Relaxed structures: CuFe2O4

In CuFe2O4, one Cu atom in 4 was replaced by Na or Au. All runs used one cell of 28 atoms, in which the atoms and the lattice relaxed.

CuFe2O4 (I41/amd), spin-polarized, relaxed in PBEsol (VASP):
{"group": "I4_1/amd", "origin": 2, "cell": {"a": 5.696, "c": 8.054}, "sites": [["Cu", "4a", 0, 0.25, 0.875], ["Fe", "8d", 0, 0, 0.5], ["O", "16h", 0, 0.0272, 0.2636]]}

Na substituting for Cu in CuFe2O4 (I41/amd), 1 in 4, spin-polarized, relaxed in PBEsol (VASP):
{"group": "P-4m2", "cell": {"a": 5.713, "c": 8.174}, "sites": [["Cu", "1c", 0.5, 0.5, 0.5], ["Cu", "2g", 0, 0.5, 0.7509], ["Fe", "4j", 0, 0.2521, 0.3799], ["Fe", "4k", 0.2526, 0.5, 0.1294], ["Na", "1a", 0, 0, 0], ["O", "4j", 0, 0.2223, 0.6129], ["O", "4j", 0, 0.2912, 0.1527], ["O", "4k", 0.2248, 0.5, 0.3644], ["O", "4k", 0.2743, 0.5, 0.8931]]}

Au substituting for Cu in CuFe2O4 (I41/amd), 1 in 4, spin-polarized, relaxed in PBEsol (VASP):
{"group": "P-4m2", "cell": {"a": 5.729, "c": 8.204}, "sites": [["Au", "1a", 0, 0, 0], ["Cu", "1c", 0.5, 0.5, 0.5], ["Cu", "2g", 0, 0.5, 0.7555], ["Fe", "4j", 0, 0.2522, 0.3825], ["Fe", "4k", 0.2554, 0.5, 0.1304], ["O", "4j", 0, 0.2225, 0.6138], ["O", "4j", 0, 0.2931, 0.1551], ["O", "4k", 0.2247, 0.5, 0.3652], ["O", "4k", 0.2755, 0.5, 0.8942]]}
